Relaxed structures: FeNi2O4

Biaxial strain was applied to FeNi2O4 in the (001) plane. Positive strain is tensile. Indices refer to the conventional cell of the ordered crystal (Fd-3m). The atoms and the rest of the lattice relaxed, so that the only stress is the imposed one.

FeNi2O4 (Fd-3m), relaxed in PBE (Quantum ESPRESSO) (doubtful):
{"group": "Fd-3m", "origin": 2, "cell": {"a": 8.107}, "sites": [["Fe", "8a", 0.125, 0.125, 0.125], ["Ni", "16d", 0, 0, 0.5], ["O", "32e", 0.0034, 0.0034, 0.7466]]}

FeNi2O4 (Fd-3m), +0.5% biaxial strain in the (001) plane, relaxed in PBE (Quantum ESPRESSO) (doubtful):
{"group": "I4_1/amd", "origin": 2, "cell": {"a": 5.761, "c": 8.034}, "sites": [["Fe", "4b", 0, 0.25, 0.375], ["Ni", "8c", 0, 0, 0], ["O", "16h", 0, 0.008, 0.7521]]}

FeNi2O4 (Fd-3m), +1% biaxial strain in the (001) plane, relaxed in PBE (Quantum ESPRESSO) (doubtful):
{"group": "I4_1/amd", "origin": 2, "cell": {"a": 5.79, "c": 7.968}, "sites": [["Fe", "4b", 0, 0.25, 0.375], ["Ni", "8c", 0, 0, 0], ["O", "16h", 0, 0.0091, 0.7509]]}

FeNi2O4 (Fd-3m), +1.5% biaxial strain in the (001) plane, relaxed in PBE (Quantum ESPRESSO) (doubtful):
{"group": "I4_1/amd", "origin": 2, "cell": {"a": 5.818, "c": 7.901}, "sites": [["Fe", "4b", 0, 0.25, 0.375], ["Ni", "8c", 0, 0, 0], ["O", "16h", 0, 0.0101, 0.7497]]}

FeNi2O4 (Fd-3m), +1.5% biaxial strain in the (001) plane, other dimensions held, relaxed in PBE (Quantum ESPRESSO) (doubtful):
{"group": "I4_1/amd", "origin": 2, "cell": {"a": 5.818, "c": 8.107}, "sites": [["Fe", "4b", 0, 0.25, 0.375], ["Ni", "8c", 0, 0, 0], ["O", "16h", 0, 0.0072, 0.7521]]}
